Orthorhombic Tb3V2Ge3 from first principles

The starting structure is that of Dy3Fe2Si3 (Cmcm), with Dy replaced by Tb, Fe replaced by V, and Si replaced by Ge.

Method
VASP relaxed the atoms and the lattice in PBE, with PBE PAW potentials (V_pv, Ge_d, Tb_3), a 520 eV cutoff, Gaussian smearing of 0.1 eV and 7×7×2 k-points along the computed cell's own vectors. The spins are collinear and spin–orbit coupling is left out, so no moment has an orbital part. An atom's moment is the part within a sphere round it, so the atoms' moments needn't add up to the cell's. In a test, such moments on V to Ni lay typically 0.2 to 0.4 μB from measured ordered moments. In a test, a search of spin orders like the one below ended with antiparallel spins for three in four known antiferromagnets, and with parallel ones for seven in eight ferromagnets.

Computing times, on virtual CPUs of a shared Intel Xeon server
Method | k-points | Work | Runs | Total CPU time
PBE (VASP) | 7×7×2 | 1 cell of 16 atoms, relaxed | 6 | 11 h
A total includes any relaxation, mostly from another method's geometry, and further runs for band edges, spin states, other properties or references, whose cells and meshes can differ.

The 4f electrons of Tb are frozen in the core, as in Tb³⁺, so no computed moment includes theirs. By Hund's rules the free ion has 9 μB, from spin and orbit together, and a crystal's field can lower that. The PBE formation energy is against the pure elements, each relaxed by the same method, and has no fitted corrections. In a test on known compounds, such values lay typically 0.05 eV per atom from measured enthalpies, and over 0.18 in one case of ten. It doesn't show whether the crystal is stable against other compounds.

Structure
The crystal is orthorhombic, Cmcm (No. 63), with a = 4.029 Å, b = 12.053 Å, c = 13.788 Å. These and the sites are of the conventional cell, and the computed one has 16 atoms.

Element | Site | Position | Spin moment in PBE, without the 4f electrons of Tb (μB)
V | 8f | 0, 0.2734, 0.0647 | 0.53
Ge | 8f | 0, 0.1000, 0.5425 | −0.01
Ge | 4c | 0, 0.1729, 1/4 | −0.01
Tb | 8f | 0, 0.5658, 0.1193 | −0.02
Tb | 4c | 0, 0.1521, 3/4 | 0.04

Results
Net spin moment of the 16-atom cell, without the 4f electrons of Tb: PBE gives 2.42 μB
Formation energy: PBE gives −0.565 eV/atom
Volume: PBE gives 20.93 Å³ per atom

In PBE the state given has parallel spins, and no gap or one of under 0.1 eV. Its spins started with sizes of 2.5 μB on V. The crystal was first relaxed from a start with parallel spins, and two other patterns of signs were then tried at that geometry. The first state is the one given. The nearest other had antiparallel spins that cancel, and lay within 1 meV per atom of V of it, above or below. So small a difference leaves the true order open. The relaxation kept the symmetry of the atoms and their starting spins. Any distortions of under 0.02 Å were then averaged out.